Orthorhombic Ti6CoNi2Pd3 from first principles

This crystal was built from Hf2CoAu (P4/mmm) by replacing Hf by Ti, then replacing Au by Pd, then replacing 66.7% of the Co by Ni in an ordered pattern.

How was it computed?
The DFT code relaxed the cell in r2SCAN, with the DFT code's soft PAW datasets, plane waves to 500 eV, Gaussian smearing of 0.1 eV. A copy was also relaxed with the hybrid HSE12.

Computing times, on virtual CPUs of a shared AMD EPYC server
Method | k-points | One run
r2SCAN | 8×8×4 | 2.3 min on 1 CPU
r2SCAN+rVV10 | 8×8×4 | 1.8 min on 1 CPU
HSE12 | 8×8×4 | 3 min on 8 CPUs
One run is the wall time to compute the 12-atom cell from scratch, at fixed geometry with those k-points, plus any analysis of its bands, orbitals and charges, which differs between methods.

A machine-learned potential finds that this structure, once disturbed, distorts and gains at least 18 meV per atom. The properties listed below are for a state with no moment on Co or Ni. HSE12 tends to make a metal's bands too wide and its moments too large, so a GGA is often nearer to measurement. HSE12 is a refit of the screened hybrid HSE06, with more exact exchange. The density of states is a broadened average over interpolated bands, and can be 20% or more from the value at the Fermi level itself.

Where are the atoms?
The crystal is orthorhombic (Cmmm). Its primitive cell in extended XYZ format, in Å:
12
Lattice="2.8081 2.8081 0 -2.8157 5.6238 0 0 0 7.1919" pbc="T T T"
Ni -1.38 6.996 0
Ni -1.441 4.249 0
Co 1.402 4.215 0
Ti 2.798 2.818 1.661
Ti -0.003 2.811 1.626
Ti 0.005 5.612 1.661
Ti 2.798 2.818 5.531
Ti -0.003 2.811 5.566
Ti 0.005 5.612 5.531
Pd 1.401 1.407 3.596
Pd 1.402 4.215 3.596
Pd -1.406 4.214 3.596

What does the calculation predict?
Property | Method and value
Formation energy (eV/atom) | r2SCAN gives −0.415
Volume per atom (Å³) | r2SCAN gives 14.20, HSE12 gives 14.11
Bulk modulus (GPa) | r2SCAN gives 171
Density of states within 0.4 eV of E_F (states/eV per atom) | r2SCAN gives 1.17, HSE12 gives 0.72

It has no band gap in r2SCAN, and the states at the Fermi level are mainly Ti d. It has none in HSE12 either. The force field EAM disagrees on the volume per atom, giving 15.43 Å³.

What is known of its stability?
At 0 K, PBEsol in a DFT program finds no imaginary vibration at the zone centre, though the machine-learned potential SevenNet-l3i5 finds it unstable, with imaginary vibration at the zone centre (down to 44i cm⁻¹).